Relaxed structures: PdNiAs

In PdNiAs, every As atom was replaced by P or Bi. Each began in the structure of PdNiAs, and the atoms and the lattice relaxed within its symmetry.

PdNiAs (P-62m), relaxed in LDA (VASP):
{"group": "P-62m", "cell": {"a": 6.106, "c": 3.685}, "sites": [["As", "1a", 0, 0, 0], ["As", "2d", "1/3", "2/3", 0.5], ["Ni", "3g", 0, 0.7508, 0.5], ["Pd", "3f", 0, 0.4104, 0]]}

PdNiAs (P-62m), relaxed in optPBE-vdW (VASP):
{"group": "P-62m", "cell": {"a": 6.281, "c": 3.806}, "sites": [["As", "1a", 0, 0, 0], ["As", "2d", "1/3", "2/3", 0.5], ["Ni", "3g", 0, 0.75, 0.5], ["Pd", "3f", 0, 0.4092, 0]]}

PdNiAs (P-62m), relaxed in r2SCAN+rVV10 (our DFT code):
{"group": "P-62m", "cell": {"a": 6.148, "c": 3.743}, "sites": [["As", "1a", 0, 0, 0], ["As", "2d", "1/3", "2/3", 0.5], ["Ni", "3g", 0, 0.7515, 0.5], ["Pd", "3f", 0, 0.413, 0]]}

PdNiP (P-62m), relaxed in optPBE-vdW (VASP):
{"group": "P-62m", "cell": {"a": 6.077, "c": 3.663}, "sites": [["Ni", "3g", 0, 0.7443, 0.5], ["P", "1a", 0, 0, 0], ["P", "2d", "1/3", "2/3", 0.5], ["Pd", "3f", 0, 0.402, 0]]}

PdNiP (P-62m), relaxed in r2SCAN+rVV10 (our DFT code):
{"group": "P-62m", "cell": {"a": 5.965, "c": 3.606}, "sites": [["Ni", "3g", 0, 0.7464, 0.5], ["P", "1a", 0, 0, 0], ["P", "2d", "1/3", "2/3", 0.5], ["Pd", "3f", 0, 0.4059, 0]]}

PdNiBi (P-62m), unstable to distortion according to a learned potential, relaxed in PBEsol (our DFT code):
{"group": "P-62m", "cell": {"a": 6.42, "c": 4.333}, "sites": [["Bi", "1a", 0, 0, 0], ["Bi", "2d", "1/3", "2/3", 0.5], ["Ni", "3g", 0, 0.7748, 0.5], ["Pd", "3f", 0, 0.5043, 0]]}

PdNiBi (P-62m), unstable to distortion according to a learned potential, relaxed in LDA (VASP):
{"group": "P-62m", "cell": {"a": 6.37, "c": 4.308}, "sites": [["Bi", "1a", 0, 0, 0], ["Bi", "2d", "1/3", "2/3", 0.5], ["Ni", "3g", 0, 0.7758, 0.5], ["Pd", "3f", 0, 0.5117, 0]]}

PdNiBi (P-62m), unstable to distortion according to a learned potential, relaxed in optPBE-vdW (VASP):
{"group": "P-62m", "cell": {"a": 6.565, "c": 4.466}, "sites": [["Bi", "1a", 0, 0, 0], ["Bi", "2d", "1/3", "2/3", 0.5], ["Ni", "3g", 0, 0.7766, 0.5], ["Pd", "3f", 0, 0.5197, 0]]}

PdNiBi (P-62m), unstable to distortion according to a learned potential, relaxed in r2SCAN+rVV10 (our DFT code):
{"group": "P-62m", "cell": {"a": 6.453, "c": 4.341}, "sites": [["Bi", "1a", 0, 0, 0], ["Bi", "2d", "1/3", "2/3", 0.5], ["Ni", "3g", 0, 0.776, 0.5], ["Pd", "3f", 0, 0.5166, 0]]}

PdNiBi (P-62m), unstable to distortion according to a learned potential, relaxed in HSE06 (our DFT code):
{"group": "P-62m", "cell": {"a": 6.472, "c": 4.266}, "sites": [["Bi", "1a", 0, 0, 0], ["Bi", "2d", "1/3", "2/3", 0.5], ["Ni", "3g", 0, 0.7705, 0.5], ["Pd", "3f", 0, 0.4719, 0]]}

PdNiP (P-62m), held on the lattice of PdNiAs, relaxed in r2SCAN (our DFT code):
{"group": "P-62m", "cell": {"a": 6.173, "c": 3.757}, "sites": [["Ni", "3g", 0, 0.7352, 0.5], ["P", "1a", 0, 0, 0], ["P", "2d", "1/3", "2/3", 0.5], ["Pd", "3f", 0, 0.3888, 0]]}

PdNiP (P-62m), held on the lattice of PdNiAs, relaxed in PBEsol (our DFT code):
{"group": "P-62m", "cell": {"a": 6.148, "c": 3.713}, "sites": [["Ni", "3g", 0, 0.7389, 0.5], ["P", "1a", 0, 0, 0], ["P", "2d", "1/3", "2/3", 0.5], ["Pd", "3f", 0, 0.3915, 0]]}

PdNiP (P-62m), held on the lattice of PdNiAs, relaxed in optPBE-vdW (VASP):
{"group": "P-62m", "cell": {"a": 6.281, "c": 3.806}, "sites": [["Ni", "3g", 0, 0.7336, 0.5], ["P", "1a", 0, 0, 0], ["P", "2d", "1/3", "2/3", 0.5], ["Pd", "3f", 0, 0.3868, 0]]}

PdNiP (P-62m), held on the lattice of PdNiAs, relaxed in r2SCAN+rVV10 (our DFT code):
{"group": "P-62m", "cell": {"a": 6.148, "c": 3.743}, "sites": [["Ni", "3g", 0, 0.7375, 0.5], ["P", "1a", 0, 0, 0], ["P", "2d", "1/3", "2/3", 0.5], ["Pd", "3f", 0, 0.3917, 0]]}
